Relaxed structures: Se2Cl

In Se2Cl, every Cl atom was replaced by F, Br or I. Each began in the structure of Se2Cl, and the atoms and the lattice relaxed within its symmetry.

Se2Cl (C2/m), relaxed in HSE06+D3(BJ) (VASP):
{"group": "C2/m", "cell": {"a": 12.479, "b": 3.532, "c": 7.482, "beta": 116.82}, "sites": [["Cl", "4i", 0.1881, 0, 0.6685], ["Se", "4i", 0.0491, 0, 0.1799], ["Se", "4i", 0.072, 0.5, 0.7642]]}

Se2Cl (C2/m), relaxed in LDA (CP2K):
{"group": "C2/m", "cell": {"a": 12.142, "b": 3.546, "c": 7.441, "beta": 117.39}, "sites": [["Cl", "4i", 0.1962, 0, 0.6606], ["Se", "4i", 0.0504, 0, 0.1884], ["Se", "4i", 0.0765, 0.5, 0.7615]]}

Se2F (C2/m), relaxed in rVV10 (our DFT code):
{"group": "C2/m", "cell": {"a": 10.862, "b": 3.484, "c": 7.87, "beta": 127.86}, "sites": [["F", "4i", 0.2467, 0.5, 0.2534], ["Se", "4i", 0.0756, 0, 0.2442], ["Se", "4i", 0.0793, 0.5, 0.7516]]}

Se2F (C2/m), relaxed in LDA (CP2K):
{"group": "C2/m", "cell": {"a": 10.559, "b": 3.384, "c": 7.637, "beta": 128.96}, "sites": [["F", "4i", 0.247, 0.5, 0.2566], ["Se", "4i", 0.0744, 0, 0.239], ["Se", "4i", 0.0845, 0.5, 0.7577]]}

Se2Br (C2/m), relaxed in r2SCAN+D3(BJ) (our DFT code):
{"group": "C2/m", "cell": {"a": 13.169, "b": 3.649, "c": 7.652, "beta": 114.08}, "sites": [["Br", "4i", 0.1883, 0, 0.6623], ["Se", "4i", 0.0457, 0, 0.1738], ["Se", "4i", 0.0678, 0.5, 0.7628]]}

Se2Br (C2/m), relaxed in rVV10 (our DFT code):
{"group": "C2/m", "cell": {"a": 13.118, "b": 3.732, "c": 7.749, "beta": 116.77}, "sites": [["Br", "4i", 0.198, 0, 0.6695], ["Se", "4i", 0.0462, 0, 0.183], ["Se", "4i", 0.0726, 0.5, 0.7665]]}

Se2Br (C2/m), relaxed in HSE06+D3(BJ) (VASP):
{"group": "C2/m", "cell": {"a": 13.004, "b": 3.606, "c": 7.511, "beta": 115.77}, "sites": [["Br", "4i", 0.1895, 0, 0.6696], ["Se", "4i", 0.0474, 0, 0.177], ["Se", "4i", 0.0678, 0.5, 0.7648]]}

Se2Br (C2/m), relaxed in LDA (CP2K):
{"group": "C2/m", "cell": {"a": 12.752, "b": 3.629, "c": 7.48, "beta": 115.5}, "sites": [["Br", "4i", 0.194, 0, 0.6588], ["Se", "4i", 0.0492, 0, 0.1834], ["Se", "4i", 0.0691, 0.5, 0.7606]]}

Se2I (C2/m), relaxed in r2SCAN+D3(BJ) (our DFT code):
{"group": "C2/m", "cell": {"a": 14.076, "b": 3.798, "c": 7.707, "beta": 113.33}, "sites": [["I", "4i", 0.1873, 0, 0.6754], ["Se", "4i", 0.0441, 0, 0.1698], ["Se", "4i", 0.0606, 0.5, 0.7657]]}

Se2I (C2/m), relaxed in rVV10 (our DFT code):
{"group": "C2/m", "cell": {"a": 13.971, "b": 3.876, "c": 7.796, "beta": 114.89}, "sites": [["I", "4i", 0.1947, 0, 0.6754], ["Se", "4i", 0.0451, 0, 0.1769], ["Se", "4i", 0.064, 0.5, 0.7664]]}

Se2I (C2/m), relaxed in LDA (CP2K):
{"group": "C2/m", "cell": {"a": 13.625, "b": 3.776, "c": 7.512, "beta": 114.12}, "sites": [["I", "4i", 0.1915, 0, 0.6678], ["Se", "4i", 0.0481, 0, 0.1792], ["Se", "4i", 0.06, 0.5, 0.7623]]}

Se2Br (C2/m), held on the lattice of Se2Cl, relaxed in r2SCAN+D3(BJ) (our DFT code):
{"group": "C2/m", "cell": {"a": 12.562, "b": 3.57, "c": 7.605, "beta": 115.33}, "sites": [["Br", "4i", 0.1938, 0, 0.654], ["Se", "4i", 0.0486, 0, 0.1763], ["Se", "4i", 0.0715, 0.5, 0.7639]]}

Se2Br (C2/m), held on the lattice of Se2Cl, relaxed in rVV10 (our DFT code):
{"group": "C2/m", "cell": {"a": 12.541, "b": 3.652, "c": 7.71, "beta": 118.76}, "sites": [["Br", "4i", 0.2046, 0, 0.6646], ["Se", "4i", 0.0477, 0, 0.1863], ["Se", "4i", 0.0785, 0.5, 0.7712]]}

Se2Br (C2/m), held on the lattice of Se2Cl, relaxed in HSE06+D3(BJ) (VASP):
{"group": "C2/m", "cell": {"a": 12.499, "b": 3.529, "c": 7.476, "beta": 116.98}, "sites": [["Br", "4i", 0.1945, 0, 0.6613], ["Se", "4i", 0.0497, 0, 0.1796], ["Se", "4i", 0.0713, 0.5, 0.7658]]}

Se2Br (C2/m), held on the lattice of Se2Cl, relaxed in LDA (CP2K):
{"group": "C2/m", "cell": {"a": 12.14, "b": 3.546, "c": 7.441, "beta": 117.35}, "sites": [["Br", "4i", 0.2012, 0, 0.655], ["Se", "4i", 0.0516, 0, 0.1863], ["Se", "4i", 0.075, 0.5, 0.7658]]}
